Crystal record: BaSrC4 (Cm)

This crystal was built from CaC2 (C2/m) by replacing Ca by Mg, then replacing Mg by Sr, then making a 1 + 1 superlattice of Sr and Ba (001) planes.

Method
Structure relaxed by HSE06 in the program VASP. Also run on that structure: RPA@r2SCAN (VASP). Relaxed separately: r2SCAN (VASP).

Computing times, on virtual CPUs of a shared Intel Xeon server
Method | k-points | One run
HSE06 (VASP) | 4×4×2 | not given
r2SCAN (VASP) | 7×7×3 | not given
rSCAN (Quantum ESPRESSO) | 7×7×3 | 5.8 min on 2 CPUs
rMS-RPBEl (VASP) | 7×7×3 | not given
B3LYP (Quantum ESPRESSO) | 4×4×2 | 2.7 min on 8 CPUs
RPA@r2SCAN (VASP) | n/a | not given
One run is the wall time to compute the 6-atom cell from scratch, at fixed geometry with those k-points, plus any analysis of its bands, orbitals and charges, which differs between methods. Semilocal runs correct the energies, forces and stresses of HSE06 (VASP) for a coarse k-mesh, and a single run's time leaves them out. The RPA's time for a cell covers about twenty starts of its program, on the primitive cell and several k-meshes, which count as one run.

The formation energy's elemental references include diamond-cubic C. The RPA's numerical error is about 5 meV per atom in a crystal with a clear gap and 15 in one without, or at times three times that, so it doesn't resolve smaller differences. The HSE06 k-mesh is coarse, which can put its gap about 0.05 eV off.

Structure
The crystal is monoclinic (Cm). Its primitive cell in JSON:
{"lattice_angstrom": [[4.2437, 0.0, 0.0], [-2.1219, 3.9435, 0.0048], [0.0, 2.4718, 7.6369]], "species": ["C", "C", "C", "C", "Ba", "Sr"], "fractional": [[0.9217, 0.8435, 0.57], [0.0711, 0.1423, 0.4554], [0.5427, 0.0855, 0.0422], [0.4597, 0.9195, 0.932], [0.793, 0.5859, 0.2484], [0.2117, 0.4234, 0.752]]}

Properties
Band gap (eV): HSE06 gives 3.44, r2SCAN gives 2.51
Formation energy (eV/atom): HSE06 gives −0.025, r2SCAN gives −0.184, RPA@r2SCAN gives −0.197
Volume per atom (Å³): HSE06 gives 21.29, r2SCAN gives 21.34
Harmonic-mean electron mass (m_e): r2SCAN gives 0.547

In HSE06 the gap is indirect; the valence edge is mainly C p; the conduction edge is mainly C p, Sr d and Ba d. LDA in the program Quantum ESPRESSO disagrees on the formation energy, giving 0.174 eV/atom. PBEsol in the program VASP disagrees on the formation energy, giving 0.117 eV/atom.

Stability
At 0 K, PBEsol in the program VASP finds almost no stiffness against one strain.